Relaxed structures: C5H5FIN

In C5H5FIN, every I atom was replaced by Br or At. Each began in the structure of C5H5FIN, and the atoms and the lattice relaxed within its symmetry.

C5H5FIN (P21/m), relaxed in r2SCAN+D3(BJ):
{"group": "P2_1/m", "cell": {"a": 6.744, "b": 6.202, "c": 8.729, "beta": 104.86}, "sites": [["C", "2e", 0.0296, 0.75, 0.4437], ["C", "2e", 0.0562, 0.75, 0.18], ["C", "2e", 0.1537, 0.75, 0.3387], ["C", "2e", 0.1831, 0.25, 0.6113], ["C", "2e", 0.2698, 0.25, 0.772], ["F", "2e", 0.1545, 0.75, 0.0676], ["H", "2e", 0.1028, 0.75, 0.5696], ["H", "2e", 0.2185, 0.25, 0.9949], ["H", "2e", 0.2797, 0.25, 0.5295], ["H", "2e", 0.3189, 0.75, 0.3784], ["H", "2e", 0.4324, 0.25, 0.8274], ["I", "2e", 0.4387, 0.25, 0.2477], ["N", "2e", 0.1478, 0.25, 0.8722]]}

C5H5FIN (P21/m), relaxed in r2SCAN+D4:
{"group": "P2_1/m", "cell": {"a": 6.778, "b": 6.229, "c": 8.767, "beta": 105.16}, "sites": [["C", "2e", 0.0287, 0.75, 0.4424], ["C", "2e", 0.0526, 0.75, 0.1794], ["C", "2e", 0.1511, 0.75, 0.3376], ["C", "2e", 0.1832, 0.25, 0.612], ["C", "2e", 0.271, 0.25, 0.7723], ["F", "2e", 0.1495, 0.75, 0.0672], ["H", "2e", 0.1027, 0.75, 0.568], ["H", "2e", 0.222, 0.25, 0.9948], ["H", "2e", 0.2787, 0.25, 0.5304], ["H", "2e", 0.3158, 0.75, 0.3769], ["H", "2e", 0.4332, 0.25, 0.8271], ["I", "2e", 0.4376, 0.25, 0.2483], ["N", "2e", 0.1506, 0.25, 0.8723]]}

C5H5FBrN (P21/m), relaxed in rVV10:
{"group": "P2_1/m", "cell": {"a": 6.53, "b": 5.947, "c": 8.384, "beta": 105.58}, "sites": [["Br", "2e", 0.441, 0.25, 0.2588], ["C", "2e", 0.0303, 0.75, 0.4442], ["C", "2e", 0.0509, 0.75, 0.1667], ["C", "2e", 0.1563, 0.75, 0.333], ["C", "2e", 0.1916, 0.25, 0.6125], ["C", "2e", 0.286, 0.25, 0.7814], ["F", "2e", 0.1522, 0.75, 0.0465], ["H", "2e", 0.1104, 0.75, 0.5763], ["H", "2e", 0.2399, 0.25, 0.0181], ["H", "2e", 0.2893, 0.25, 0.5255], ["H", "2e", 0.3286, 0.75, 0.3749], ["H", "2e", 0.4559, 0.25, 0.8387], ["N", "2e", 0.1622, 0.25, 0.8881]]}

C5H5FBrN (P21/m), relaxed in r2SCAN+D3(BJ):
{"group": "P2_1/m", "cell": {"a": 6.569, "b": 5.962, "c": 8.387, "beta": 106.39}, "sites": [["Br", "2e", 0.4349, 0.25, 0.254], ["C", "2e", 0.0326, 0.75, 0.4465], ["C", "2e", 0.0495, 0.75, 0.1702], ["C", "2e", 0.1559, 0.75, 0.3365], ["C", "2e", 0.1878, 0.25, 0.611], ["C", "2e", 0.2825, 0.25, 0.7795], ["F", "2e", 0.1469, 0.75, 0.0523], ["H", "2e", 0.1131, 0.75, 0.5783], ["H", "2e", 0.2398, 0.25, 0.015], ["H", "2e", 0.2836, 0.25, 0.525], ["H", "2e", 0.3269, 0.75, 0.3784], ["H", "2e", 0.4514, 0.25, 0.8373], ["N", "2e", 0.1615, 0.25, 0.8848]]}

C5H5FBrN (P21/m), relaxed in r2SCAN+D4:
{"group": "P2_1/m", "cell": {"a": 6.589, "b": 5.985, "c": 8.414, "beta": 106.64}, "sites": [["Br", "2e", 0.4333, 0.25, 0.2533], ["C", "2e", 0.0322, 0.75, 0.4465], ["C", "2e", 0.0468, 0.75, 0.1707], ["C", "2e", 0.1542, 0.75, 0.3366], ["C", "2e", 0.1879, 0.25, 0.6106], ["C", "2e", 0.2836, 0.25, 0.7789], ["F", "2e", 0.1433, 0.75, 0.0529], ["H", "2e", 0.1133, 0.75, 0.5781], ["H", "2e", 0.2425, 0.25, 0.0144], ["H", "2e", 0.2829, 0.25, 0.5248], ["H", "2e", 0.3249, 0.75, 0.3781], ["H", "2e", 0.4524, 0.25, 0.8362], ["N", "2e", 0.1638, 0.25, 0.8842]]}

C5H5FAtN (P21/m), relaxed in rVV10:
{"group": "P2_1/m", "cell": {"a": 6.83, "b": 6.208, "c": 8.77, "beta": 103.1}, "sites": [["At", "2e", 0.453, 0.25, 0.252], ["C", "2e", 0.0269, 0.75, 0.4383], ["C", "2e", 0.059, 0.75, 0.1746], ["C", "2e", 0.1521, 0.75, 0.3317], ["C", "2e", 0.1821, 0.25, 0.6139], ["C", "2e", 0.2657, 0.25, 0.7735], ["F", "2e", 0.1596, 0.75, 0.0598], ["H", "2e", 0.097, 0.75, 0.5631], ["H", "2e", 0.2105, 0.25, 0.9962], ["H", "2e", 0.2796, 0.25, 0.5311], ["H", "2e", 0.3148, 0.75, 0.3697], ["H", "2e", 0.4254, 0.25, 0.8267], ["N", "2e", 0.1426, 0.25, 0.8751]]}

C5H5FAtN (P21/m), relaxed in r2SCAN+D3(BJ):
{"group": "P2_1/m", "cell": {"a": 6.838, "b": 6.279, "c": 8.812, "beta": 103.99}, "sites": [["At", "2e", 0.4448, 0.25, 0.248], ["C", "2e", 0.0282, 0.75, 0.4395], ["C", "2e", 0.0571, 0.75, 0.1786], ["C", "2e", 0.1514, 0.75, 0.3349], ["C", "2e", 0.1806, 0.25, 0.6134], ["C", "2e", 0.2646, 0.25, 0.7719], ["F", "2e", 0.1546, 0.75, 0.0668], ["H", "2e", 0.0988, 0.75, 0.5637], ["H", "2e", 0.2119, 0.25, 0.9922], ["H", "2e", 0.2769, 0.25, 0.5323], ["H", "2e", 0.3136, 0.75, 0.373], ["H", "2e", 0.424, 0.25, 0.8258], ["N", "2e", 0.1434, 0.25, 0.8716]]}

C5H5FAtN (P21/m), relaxed in r2SCAN+D4:
{"group": "P2_1/m", "cell": {"a": 6.871, "b": 6.299, "c": 8.872, "beta": 104.52}, "sites": [["At", "2e", 0.4426, 0.25, 0.2487], ["C", "2e", 0.0265, 0.75, 0.4391], ["C", "2e", 0.0519, 0.75, 0.1794], ["C", "2e", 0.1478, 0.75, 0.335], ["C", "2e", 0.1818, 0.25, 0.6135], ["C", "2e", 0.2675, 0.25, 0.7712], ["F", "2e", 0.1477, 0.75, 0.0681], ["H", "2e", 0.0984, 0.75, 0.5627], ["H", "2e", 0.2174, 0.25, 0.9908], ["H", "2e", 0.2766, 0.25, 0.5327], ["H", "2e", 0.3097, 0.75, 0.3727], ["H", "2e", 0.4268, 0.25, 0.8246], ["N", "2e", 0.1482, 0.25, 0.8706]]}
